Relaxed structures: Ti5Nb

Films of Ti5Nb with (010) faces were cut to different thicknesses. Each has the bulk's composition, and bare surfaces. Indices refer to the conventional cell of the ordered crystal (Cm). On the hexagonal axes of the simpler crystal in which Ti and Nb aren't told apart, (010) is of the type {11-20}. The in-plane lattice was held at the bulk's, and all atoms relaxed.

The (010) surface of Ti5Nb (Cm), 4.3 Å film, relaxed in PBE:
18
Lattice="7.0681 -0.0001 0 -2.3888 10.4731 0 0 0 15.844" pbc="T T F"
Ti -0.038 1.609 6.592
Ti 4.053 5.096 6.573
Ti 0.783 5.421 6.552
Ti 0.753 8.552 6.556
Ti 4.528 8.813 6.607
Nb 4.036 1.997 6.707
Ti 2.001 0.244 7.922
Ti 1.818 3.203 7.922
Ti 6.117 3.869 7.922
Ti -1.228 6.808 7.922
Nb 2.688 7.052 7.922
Ti 2.492 10.103 7.922
Nb 4.036 1.997 9.137
Ti 4.528 8.813 9.237
Ti -0.038 1.609 9.252
Ti 4.053 5.096 9.271
Ti 0.783 5.421 9.292
Ti 0.753 8.552 9.288

The (010) surface of Ti5Nb (Cm), 5.7 Å film, relaxed in PBE:
24
Lattice="7.0681 -0.0001 0 -2.3888 10.4731 0 0 0 17.266" pbc="T T F"
Ti -0.084 1.673 6.477
Ti 4.178 4.907 6.456
Ti 4.698 8.876 6.528
Ti 0.586 5.564 6.602
Ti 0.587 8.51 6.731
Nb 4.198 2.04 6.986
Nb 2.81 7.085 7.673
Ti 1.818 3.272 7.815
Ti 2.072 0.384 7.935
Ti 6.131 3.852 8.065
Ti -1.451 6.669 8.098
Ti 2.533 10.004 8.098
Ti -0.257 1.433 9.168
Ti 3.727 4.767 9.168
Ti 4.937 9.089 9.201
Ti 0.877 5.62 9.331
Ti 0.624 8.509 9.451
Nb 4.005 1.849 9.594
Nb 3.003 7.277 10.28
Ti 1.781 3.274 10.535
Ti 1.78 0.327 10.664
Ti 5.892 3.64 10.738
Ti -1.278 6.909 10.789
Ti 2.983 10.144 10.81

The (010) surface of Ti5Nb (Cm), 7.1 Å film, relaxed in PBE:
30
Lattice="7.0681 -0.0001 0 -2.3888 10.4731 0 0 0 18.688" pbc="T T F"
Ti -0.105 1.54 6.591
Ti 3.956 4.99 6.56
Ti 0.83 5.512 6.602
Ti 0.737 8.467 6.581
Ti 4.653 8.899 6.579
Nb 4.043 2.074 6.824
Ti 2.075 0.273 7.921
Ti 1.73 3.146 7.945
Ti 6.114 3.879 7.948
Ti -1.358 6.656 7.937
Nb 2.919 7.286 7.913
Ti 2.486 10.1 7.951
Ti -0.158 1.43 9.344
Nb 4.144 2.129 9.344
Ti 3.764 4.898 9.344
Ti 0.906 5.542 9.344
Ti 0.569 8.404 9.344
Ti 4.808 9.044 9.344
Ti 1.73 3.146 10.743
Ti 6.114 3.879 10.74
Ti 2.486 10.1 10.737
Ti 2.075 0.273 10.767
Ti -1.358 6.656 10.751
Nb 2.919 7.286 10.775
Nb 4.043 2.074 11.864
Ti -0.105 1.54 12.097
Ti 3.956 4.99 12.129
Ti 0.83 5.512 12.086
Ti 0.737 8.467 12.107
Ti 4.653 8.899 12.109

The (010) surface of Ti5Nb (Cm), 8.5 Å film, relaxed in PBE:
36
Lattice="7.0681 -0.0001 0 -2.3888 10.4731 0 0 0 20.11" pbc="T T F"
Ti 4.11 5.005 6.404
Ti -0.082 1.63 6.499
Ti 0.798 5.498 6.623
Ti 0.666 8.515 6.585
Ti 4.623 8.921 6.572
Nb 4.214 2.071 6.997
Nb 2.819 7.178 7.761
Ti 2.084 0.319 7.886
Ti 1.792 3.16 7.921
Ti 6.138 3.877 7.953
Ti -1.401 6.67 7.986
Ti 2.452 10.051 8.065
Ti 3.759 4.827 9.124
Ti -0.215 1.449 9.209
Ti 4.824 9.099 9.295
Ti 0.853 5.531 9.411
Ti 0.532 8.384 9.352
Nb 4.144 2.071 9.64
Nb 2.95 7.307 10.47
Ti 2.048 0.295 10.699
Ti 1.727 3.147 10.758
Ti 6.019 3.863 10.815
Ti -1.409 6.686 10.901
Ti 2.564 10.064 10.986
Ti 3.647 4.815 12.045
Ti -0.206 1.433 12.124
Ti 0.89 5.556 12.224
Ti 0.598 8.397 12.189
Ti 4.944 9.113 12.157
Nb 4.013 1.941 12.349
Nb 3.02 7.307 13.113
Ti 1.993 0.261 13.487
Ti 1.861 3.278 13.525
Ti 5.817 3.684 13.538
Ti -1.277 6.867 13.611
Ti 2.916 10.242 13.706
